Tetragonal MnPd4 from first principles

MnPd4 was modelled from MnNi4 (Fmmm; itself made from MnFe4 by substitution) by replacing Ni by Pd.

PBE: plane-wave DFT (VASP), gave the structure
PET-OMat-S: machine-learned potential, relaxed for itself

Computing times, on virtual CPUs of a shared server
Method | k-points | One run
PBE (VASP) | 14×14×14 | 2.8 min on 8 CPUs
PET-OMat-S | n/a | under 1 s on 1 CPU
One run is the wall time to compute the 5-atom cell from scratch, at fixed geometry with those k-points, plus any analysis of its bands, orbitals and charges, which differs between methods.

The density of states is a broadened average over interpolated bands, and can be 20% or more from the value at the Fermi level itself. The formation energy's elemental references include antiferromagnetic fcc Mn. The spins were started parallel, and another order may lie lower.

Property | Method and value
Formation energy (eV/atom) | PBE gives −0.116, PET-OMat-S gives −0.138
Spin moment per atom (μB) | PBE gives 0.87
Volume per atom (Å³) | PBE gives 15.19, PET-OMat-S gives 15.11
Bulk modulus (GPa) | PET-OMat-S gives 87
Density of states at E_F (states/eV per atom) | PBE gives 1.16

It has no band gap in PBE, and the states at the Fermi level are mainly Pd d.

At 0 K, PET-OMat-S finds no imaginary vibration in a supercell of 80 atoms.

The crystal is tetragonal (I4/mmm). Its primitive cell in extended XYZ format, in Å:
5
Lattice="2.0078 2.0078 0 -2.0078 2.0078 0 2.0078 0 9.4176" pbc="T T T"
Mn 0 0 0
Pd 2.008 2.008 7.658
Pd 0 2.008 5.676
Pd 2.008 2.008 3.741
Pd 0 2.008 1.76